Relaxed structures: Sr2Mg2SiGe

A uniaxial stress strained Sr2Mg2SiGe along [110]. Positive strain is tensile. The atoms and the rest of the lattice relaxed, so that the only stress is the imposed one.

Sr2Mg2SiGe (P4mm), relaxed in TM (VASP):
{"group": "P4mm", "cell": {"a": 4.503, "c": 7.496}, "sites": [["Ge", "1a", 0, 0, 0.4403], ["Mg", "2c", 0, 0.5, 0.6613], ["Si", "1b", 0.5, 0.5, 0.8785], ["Sr", "1a", 0, 0, 0.9994], ["Sr", "1b", 0.5, 0.5, 0.3201]]}

Sr2Mg2SiGe (P4mm), relaxed in SCAN (VASP):
{"group": "P4mm", "cell": {"a": 4.53, "c": 7.55}, "sites": [["Ge", "1a", 0, 0, 0.4405], ["Mg", "2c", 0, 0.5, 0.6614], ["Si", "1b", 0.5, 0.5, 0.8772], ["Sr", "1a", 0, 0, 0], ["Sr", "1b", 0.5, 0.5, 0.3203]]}

Sr2Mg2SiGe (P4mm), relaxed in optB88-vdW (CP2K):
{"group": "P4mm", "cell": {"a": 4.56, "c": 7.624}, "sites": [["Ge", "1a", 0, 0, 0.4352], ["Mg", "2c", 0, 0.5, 0.663], ["Si", "1b", 0.5, 0.5, 0.8822], ["Sr", "1a", 0, 0, 0.0012], ["Sr", "1b", 0.5, 0.5, 0.3161]]}

Sr2Mg2SiGe (P4mm), -0.75% uniaxial strain along [110], relaxed in r2SCAN (our DFT code):
{"group": "Cmm2", "cell": {"a": 6.378, "b": 6.43, "c": 7.574}, "sites": [["Ge", "2a", 0, 0, 0.5592], ["Mg", "4c", 0.25, 0.25, 0.3389], ["Si", "2b", 0, 0.5, 0.1227], ["Sr", "2a", 0, 0, 0.9992], ["Sr", "2b", 0, 0.5, 0.6804]]}

Sr2Mg2SiGe (P4mm), -0.75% uniaxial strain along [110], relaxed in PBEsol (our DFT code):
{"group": "Cmm2", "cell": {"a": 6.317, "b": 6.368, "c": 7.532}, "sites": [["Ge", "2a", 0, 0, 0.5625], ["Mg", "4c", 0.25, 0.25, 0.3386], ["Si", "2b", 0, 0.5, 0.1195], ["Sr", "2a", 0, 0, 0.9987], ["Sr", "2b", 0, 0.5, 0.6814]]}

Sr2Mg2SiGe (P4mm), -0.75% uniaxial strain along [110], relaxed in SCAN (VASP):
{"group": "Cmm2", "cell": {"a": 6.358, "b": 6.41, "c": 7.574}, "sites": [["Ge", "2a", 0, 0, 0.5595], ["Mg", "4c", 0.25, 0.25, 0.3386], ["Si", "2b", 0, 0.5, 0.1229], ["Sr", "2a", 0, 0, 0.0001], ["Sr", "2b", 0, 0.5, 0.6795]]}

Sr2Mg2SiGe (P4mm), -0.75% uniaxial strain along [110], relaxed in HSE06 (our DFT code):
{"group": "Cmm2", "cell": {"a": 6.376, "b": 6.428, "c": 7.597}, "sites": [["Ge", "2a", 0, 0, 0.5596], ["Mg", "4c", 0.25, 0.25, 0.3386], ["Si", "2b", 0, 0.5, 0.1223], ["Sr", "2a", 0, 0, 0.0003], ["Sr", "2b", 0, 0.5, 0.6798]]}

Sr2Mg2SiGe (P4mm), -0.75% uniaxial strain along [110], relaxed in optB88-vdW (CP2K):
{"group": "Cmm2", "cell": {"a": 6.401, "b": 6.455, "c": 7.642}, "sites": [["Ge", "2a", 0, 0, 0.5649], ["Mg", "4c", 0.25, 0.25, 0.337], ["Si", "2b", 0, 0.5, 0.1177], ["Sr", "2a", 0, 0, 0.9987], ["Sr", "2b", 0, 0.5, 0.6839]]}

Sr2Mg2SiGe (P4mm), -1.5% uniaxial strain along [110], relaxed in r2SCAN (our DFT code):
{"group": "Cmm2", "cell": {"a": 6.33, "b": 6.434, "c": 7.594}, "sites": [["Ge", "2a", 0, 0, 0.5593], ["Mg", "4c", 0.25, 0.25, 0.3389], ["Si", "2b", 0, 0.5, 0.1226], ["Sr", "2a", 0, 0, 0.999], ["Sr", "2b", 0, 0.5, 0.6805]]}

Sr2Mg2SiGe (P4mm), -1.5% uniaxial strain along [110], relaxed in PBEsol (our DFT code):
{"group": "Cmm2", "cell": {"a": 6.269, "b": 6.371, "c": 7.552}, "sites": [["Ge", "2a", 0, 0, 0.5626], ["Mg", "4c", 0.25, 0.25, 0.3386], ["Si", "2b", 0, 0.5, 0.1193], ["Sr", "2a", 0, 0, 0.9985], ["Sr", "2b", 0, 0.5, 0.6816]]}

Sr2Mg2SiGe (P4mm), -1.5% uniaxial strain along [110], relaxed in TM (VASP):
{"group": "Cmm2", "cell": {"a": 6.274, "b": 6.367, "c": 7.553}, "sites": [["Ge", "2a", 0, 0, 0.5601], ["Mg", "4c", 0.25, 0.25, 0.3387], ["Si", "2b", 0, 0.5, 0.1212], ["Sr", "2a", 0, 0, 0.0003], ["Sr", "2b", 0, 0.5, 0.6802]]}

Sr2Mg2SiGe (P4mm), -1.5% uniaxial strain along [110], relaxed in SCAN (VASP):
{"group": "Cmm2", "cell": {"a": 6.31, "b": 6.414, "c": 7.595}, "sites": [["Ge", "2a", 0, 0, 0.5596], ["Mg", "4c", 0.25, 0.25, 0.3386], ["Si", "2b", 0, 0.5, 0.1228], ["Sr", "2a", 0, 0, 0.9999], ["Sr", "2b", 0, 0.5, 0.6797]]}

Sr2Mg2SiGe (P4mm), -1.5% uniaxial strain along [110], relaxed in HSE06 (our DFT code):
{"group": "Cmm2", "cell": {"a": 6.328, "b": 6.433, "c": 7.617}, "sites": [["Ge", "2a", 0, 0, 0.5596], ["Mg", "4c", 0.25, 0.25, 0.3386], ["Si", "2b", 0, 0.5, 0.1222], ["Sr", "2a", 0, 0, 0.0002], ["Sr", "2b", 0, 0.5, 0.6799]]}

Sr2Mg2SiGe (P4mm), -1.5% uniaxial strain along [110], relaxed in optB88-vdW (CP2K):
{"group": "Cmm2", "cell": {"a": 6.352, "b": 6.461, "c": 7.662}, "sites": [["Ge", "2a", 0, 0, 0.5649], ["Mg", "4c", 0.25, 0.25, 0.337], ["Si", "2b", 0, 0.5, 0.1177], ["Sr", "2a", 0, 0, 0.9986], ["Sr", "2b", 0, 0.5, 0.684]]}

Sr2Mg2SiGe (P4mm), -2.25% uniaxial strain along [110], relaxed in r2SCAN (our DFT code):
{"group": "Cmm2", "cell": {"a": 6.281, "b": 6.438, "c": 7.616}, "sites": [["Ge", "2a", 0, 0, 0.5594], ["Mg", "4c", 0.25, 0.25, 0.3389], ["Si", "2b", 0, 0.5, 0.1225], ["Sr", "2a", 0, 0, 0.9989], ["Sr", "2b", 0, 0.5, 0.6807]]}

Sr2Mg2SiGe (P4mm), -2.25% uniaxial strain along [110], relaxed in PBEsol (our DFT code):
{"group": "Cmm2", "cell": {"a": 6.221, "b": 6.375, "c": 7.573}, "sites": [["Ge", "2a", 0, 0, 0.5627], ["Mg", "4c", 0.25, 0.25, 0.3386], ["Si", "2b", 0, 0.5, 0.1192], ["Sr", "2a", 0, 0, 0.9983], ["Sr", "2b", 0, 0.5, 0.6818]]}

Sr2Mg2SiGe (P4mm), -2.25% uniaxial strain along [110], relaxed in TM (VASP):
{"group": "Cmm2", "cell": {"a": 6.226, "b": 6.37, "c": 7.576}, "sites": [["Ge", "2a", 0, 0, 0.56], ["Mg", "4c", 0.25, 0.25, 0.3387], ["Si", "2b", 0, 0.5, 0.1211], ["Sr", "2a", 0, 0, 0.0001], ["Sr", "2b", 0, 0.5, 0.6805]]}

Sr2Mg2SiGe (P4mm), -2.25% uniaxial strain along [110], relaxed in SCAN (VASP):
{"group": "Cmm2", "cell": {"a": 6.262, "b": 6.418, "c": 7.616}, "sites": [["Ge", "2a", 0, 0, 0.5596], ["Mg", "4c", 0.25, 0.25, 0.3386], ["Si", "2b", 0, 0.5, 0.1228], ["Sr", "2a", 0, 0, 0.9998], ["Sr", "2b", 0, 0.5, 0.6798]]}

Sr2Mg2SiGe (P4mm), -2.25% uniaxial strain along [110], relaxed in HSE06 (our DFT code):
{"group": "Cmm2", "cell": {"a": 6.279, "b": 6.438, "c": 7.638}, "sites": [["Ge", "2a", 0, 0, 0.5597], ["Mg", "4c", 0.25, 0.25, 0.3386], ["Si", "2b", 0, 0.5, 0.1222], ["Sr", "2a", 0, 0, 0.0001], ["Sr", "2b", 0, 0.5, 0.68]]}

Sr2Mg2SiGe (P4mm), -2.25% uniaxial strain along [110], other dimensions held, relaxed in r2SCAN (our DFT code):
{"group": "Cmm2", "cell": {"a": 6.281, "b": 6.426, "c": 7.553}, "sites": [["Ge", "2a", 0, 0, 0.5597], ["Mg", "4c", 0.25, 0.25, 0.3389], ["Si", "2b", 0, 0.5, 0.1221], ["Sr", "2a", 0, 0, 0.9985], ["Sr", "2b", 0, 0.5, 0.6811]]}

Sr2Mg2SiGe (P4mm), -2.25% uniaxial strain along [110], other dimensions held, relaxed in PBEsol (our DFT code):
{"group": "Cmm2", "cell": {"a": 6.221, "b": 6.365, "c": 7.511}, "sites": [["Ge", "2a", 0, 0, 0.563], ["Mg", "4c", 0.25, 0.25, 0.3386], ["Si", "2b", 0, 0.5, 0.1189], ["Sr", "2a", 0, 0, 0.9979], ["Sr", "2b", 0, 0.5, 0.6822]]}

Sr2Mg2SiGe (P4mm), -2.25% uniaxial strain along [110], other dimensions held, relaxed in TM (VASP):
{"group": "Cmm2", "cell": {"a": 6.226, "b": 6.37, "c": 7.492}, "sites": [["Ge", "2a", 0, 0, 0.5598], ["Mg", "4c", 0.25, 0.25, 0.3388], ["Si", "2b", 0, 0.5, 0.1208], ["Sr", "2a", 0, 0, 0.9998], ["Sr", "2b", 0, 0.5, 0.6811]]}

Sr2Mg2SiGe (P4mm), -2.25% uniaxial strain along [110], other dimensions held, relaxed in SCAN (VASP):
{"group": "Cmm2", "cell": {"a": 6.262, "b": 6.406, "c": 7.55}, "sites": [["Ge", "2a", 0, 0, 0.5601], ["Mg", "4c", 0.25, 0.25, 0.3386], ["Si", "2b", 0, 0.5, 0.1221], ["Sr", "2a", 0, 0, 0.9992], ["Sr", "2b", 0, 0.5, 0.6805]]}

Sr2Mg2SiGe (P4mm), -2.25% uniaxial strain along [110], other dimensions held, relaxed in HSE06 (our DFT code):
{"group": "Cmm2", "cell": {"a": 6.279, "b": 6.424, "c": 7.576}, "sites": [["Ge", "2a", 0, 0, 0.5601], ["Mg", "4c", 0.25, 0.25, 0.3386], ["Si", "2b", 0, 0.5, 0.1217], ["Sr", "2a", 0, 0, 0.9996], ["Sr", "2b", 0, 0.5, 0.6805]]}

Sr2Mg2SiGe (P4mm), -2.25% uniaxial strain along [110], other dimensions held, relaxed in optB88-vdW (CP2K):
{"group": "Cmm2", "cell": {"a": 6.304, "b": 6.449, "c": 7.624}, "sites": [["Ge", "2a", 0, 0, 0.5651], ["Mg", "4c", 0.25, 0.25, 0.3371], ["Si", "2b", 0, 0.5, 0.1173], ["Sr", "2a", 0, 0, 0.9981], ["Sr", "2b", 0, 0.5, 0.6845]]}
